Relaxed structures: HfTiO4

The amount of Nb in HfTiO4 was varied, by putting it in place of one Ti atom in cells of 48 and 24 atoms. In each cell the atoms and the lattice relaxed.

Nb substituting for Ti in HfTiO4 (P21), 12.5% Nb, spin-polarized, relaxed in PBEsol:
48
Lattice="4.8421 4.9405 5.1015 -4.8459 4.9362 -5.0936 -4.8592 -4.9324 5.1099" pbc="T T T"
O -4.584 4.355 -4.462
Hf -3.56 3.658 -2.712
O -5.317 4.232 -1.876
O -2.573 2.462 -1.302
O -2.697 4.946 -1.128
O -5.097 1.861 -0.631
Ti -1.362 3.753 -0.136
Nb -8.365 1.243 0.174
Ti -3.511 1.271 0.153
Ti -3.514 6.212 0.173
O -4.62 4.324 0.646
O 0.229 4.291 0.643
O -2.165 2.475 1.149
O -7.028 2.463 1.16
O -2.167 7.415 1.162
O -7.11 -0.016 1.344
O -2.269 -0.002 1.3
O -2.283 4.936 1.321
O -4.398 1.768 1.877
O 0.457 1.766 1.901
O 0.465 6.702 1.882
Hf -3.578 -1.254 2.365
Hf -3.582 3.663 2.375
Hf 1.279 3.691 2.386
Hf -1.316 1.2 2.745
Hf -1.274 6.144 2.726
Hf -6.124 1.205 2.776
O -5.319 -0.698 3.249
O -5.318 4.247 3.242
O -0.468 4.245 3.224
O -2.609 -2.496 3.801
O -2.605 2.448 3.797
O 2.267 2.47 3.8
O -2.689 -0.01 3.962
O -2.679 4.915 3.969
O 2.149 4.946 3.954
O -5.121 -3.111 4.478
O -5.094 1.847 4.491
O -0.256 1.865 4.471
Ti -1.309 -1.207 4.936
Ti -1.297 3.679 4.946
Ti 3.487 3.74 4.941
Ti -3.522 1.254 5.258
O 0.234 4.312 5.741
O -2.187 2.468 6.249
O -2.281 -0.015 6.412
O 0.441 1.783 6.99
Hf -1.318 1.204 7.81

Nb substituting for Ti in HfTiO4 (P21), 25% Nb, spin-polarized, relaxed in PBEsol:
24
Lattice="-4.8804 4.9545 0.0199 -4.8607 -4.9351 0.0017 4.8593 -0.0004 5.1114" pbc="T T T"
Nb -3.512 -3.692 0.166
Ti -3.541 1.252 0.157
O -4.625 -0.637 0.648
O -4.615 4.412 0.66
O -2.17 -2.484 1.156
O -2.19 2.47 1.16
O -7.139 -0.006 1.344
O -2.281 -0.012 1.323
O -4.42 -3.135 1.902
O -4.432 1.79 1.898
Hf -3.586 -1.242 2.397
Hf -3.606 3.671 2.385
Hf -1.299 -3.735 2.743
Hf -1.297 1.198 2.741
O -0.461 -0.697 3.225
O -5.315 -0.649 3.264
O -2.604 -2.482 3.798
O -2.612 2.456 3.819
O -2.688 -0.009 3.97
O 2.161 -0.014 3.962
O -0.274 -3.058 4.482
O -0.257 1.854 4.485
Ti -1.322 -1.238 4.963
Ti -1.367 3.751 4.957
